Relaxed structures: Au2GaSn2Sb

In Au2GaSn2Sb, a fraction x of the Sb atoms was replaced by Bi. Every composition used one cell of 12 atoms with 2 of these sites, and the atoms and the lattice relaxed.

Au2GaSn2Sb (P-4m2), relaxed in PBEsol (GPAW):
{"group": "P-4m2", "cell": {"a": 4.64, "c": 6.59}, "sites": [["Au", "2g", 0, 0.5, 0.2322], ["Ga", "1a", 0, 0, 0], ["Sb", "1d", 0, 0, 0.5], ["Sn", "1b", 0.5, 0.5, 0], ["Sn", "1c", 0.5, 0.5, 0.5]]}

Au2GaSn2Bi (P-4m2), relaxed in PBEsol (GPAW):
{"group": "P-4m2", "cell": {"a": 4.691, "c": 6.606}, "sites": [["Au", "2g", 0, 0.5, 0.2224], ["Bi", "1d", 0, 0, 0.5], ["Ga", "1a", 0, 0, 0], ["Sn", "1b", 0.5, 0.5, 0], ["Sn", "1c", 0.5, 0.5, 0.5]]}
